Relaxed structures: In3Ga3Se4Te2

In In3Ga3Se4Te2, every In atom was replaced by Cu, Au or Tl. Each began in the structure of In3Ga3Se4Te2, and the atoms and the lattice relaxed within its symmetry.

In3Ga3Se4Te2 (Cm), relaxed in r2SCAN+D3(BJ):
{"group": "Cm", "cell": {"a": 17.008, "b": 3.997, "c": 12.431, "beta": 124.33}, "sites": [["Ga", "2a", 0.0342, 0.5, 0.3819], ["Ga", "2a", 0.1629, 0.5, 0.3494], ["Ga", "2a", 0.3314, 0, 0.6673], ["In", "2a", 0.1937, 0, 0.7029], ["In", "2a", 0.3467, 0.5, 0.027], ["In", "2a", 0.4894, 0.5, 0.9841], ["Se", "2a", 0.0712, 0.5, 0.6032], ["Se", "2a", 0.2243, 0, 0.9363], ["Se", "2a", 0.3298, 0.5, 0.5442], ["Se", "2a", 0.4991, 0, 0.8518], ["Te", "2a", 0.1757, 0, 0.2187], ["Te", "2a", 0.4108, 0.5, 0.2908]]}

In3Ga3Se4Te2 (Cm), relaxed in rVV10:
{"group": "Cm", "cell": {"a": 16.863, "b": 4.091, "c": 12.542, "beta": 123.12}, "sites": [["Ga", "2a", 0.0326, 0.5, 0.382], ["Ga", "2a", 0.1653, 0.5, 0.3489], ["Ga", "2a", 0.3327, 0, 0.6665], ["In", "2a", 0.1909, 0, 0.7031], ["In", "2a", 0.3449, 0.5, 0.0282], ["In", "2a", 0.4917, 0.5, 0.9842], ["Se", "2a", 0.0026, 0.5, 0.8509], ["Se", "2a", 0.0667, 0.5, 0.6035], ["Se", "2a", 0.2207, 0, 0.9376], ["Se", "2a", 0.334, 0.5, 0.5435], ["Te", "2a", 0.1796, 0, 0.2173], ["Te", "2a", 0.4076, 0.5, 0.2919]]}

Cu3Ga3Se4Te2 (Cm), relaxed in rVV10:
{"group": "Cm", "cell": {"a": 16.236, "b": 4.039, "c": 10.351, "beta": 114.1}, "sites": [["Cu", "2a", 0.0096, 0, 0.0461], ["Cu", "2a", 0.109, 0, 0.6926], ["Cu", "2a", 0.3327, 0.5, 0.9727], ["Ga", "2a", 0.0368, 0.5, 0.3727], ["Ga", "2a", 0.1859, 0.5, 0.3553], ["Ga", "2a", 0.3488, 0, 0.727], ["Se", "2a", 0.0029, 0.5, 0.9132], ["Se", "2a", 0.0347, 0.5, 0.6081], ["Se", "2a", 0.2558, 0, 0.8672], ["Se", "2a", 0.3336, 0.5, 0.5715], ["Te", "2a", 0.194, 0, 0.194], ["Te", "2a", 0.4254, 0.5, 0.2371]]}

Tl3Ga3Se4Te2 (Cm), relaxed in rVV10:
{"group": "Cm", "cell": {"a": 16.749, "b": 4.15, "c": 12.671, "beta": 122.18}, "sites": [["Ga", "2a", 0.0333, 0.5, 0.3885], ["Ga", "2a", 0.1633, 0.5, 0.3472], ["Ga", "2a", 0.346, 0, 0.664], ["Se", "2a", 0.0074, 0.5, 0.8479], ["Se", "2a", 0.0664, 0.5, 0.6032], ["Se", "2a", 0.2079, 0, 0.9295], ["Se", "2a", 0.334, 0.5, 0.5383], ["Te", "2a", 0.1804, 0, 0.2215], ["Te", "2a", 0.4097, 0.5, 0.3007], ["Tl", "2a", 0.1998, 0, 0.7004], ["Tl", "2a", 0.3344, 0.5, 0.0328], ["Tl", "2a", 0.4865, 0.5, 0.9838]]}

Au3Ga3Se4Te2 (Cm), held on the lattice of In3Ga3Se4Te2, relaxed in r2SCAN+D3(BJ):
{"group": "Cm", "cell": {"a": 17.003, "b": 3.998, "c": 12.431, "beta": 124.33}, "sites": [["Au", "2a", 0.0567, 0, 0.0223], ["Au", "2a", 0.1129, 0, 0.6669], ["Au", "2a", 0.3534, 0.5, 0.0032], ["Ga", "2a", 0.0076, 0.5, 0.3646], ["Ga", "2a", 0.1581, 0.5, 0.3793], ["Ga", "2a", 0.3565, 0, 0.7282], ["Se", "2a", 0.0107, 0.5, 0.5624], ["Se", "2a", 0.0262, 0.5, 0.8822], ["Se", "2a", 0.2825, 0, 0.8456], ["Se", "2a", 0.3211, 0.5, 0.5927], ["Te", "2a", 0.1934, 0, 0.2739], ["Te", "2a", 0.3901, 0.5, 0.2362]]}

Au3Ga3Se4Te2 (Cm), held on the lattice of In3Ga3Se4Te2, relaxed in rVV10:
{"group": "Cm", "cell": {"a": 16.857, "b": 4.092, "c": 12.542, "beta": 123.12}, "sites": [["Au", "2a", 0.0579, 0, 0.0206], ["Au", "2a", 0.1108, 0, 0.6701], ["Au", "2a", 0.3544, 0.5, 0.0055], ["Ga", "2a", 0.0036, 0.5, 0.3649], ["Ga", "2a", 0.1581, 0.5, 0.3779], ["Ga", "2a", 0.3587, 0, 0.7267], ["Se", "2a", 0.0071, 0.5, 0.5658], ["Se", "2a", 0.0313, 0.5, 0.8809], ["Se", "2a", 0.2826, 0, 0.8475], ["Se", "2a", 0.3241, 0.5, 0.5899], ["Te", "2a", 0.1955, 0, 0.2713], ["Te", "2a", 0.385, 0.5, 0.2366]]}
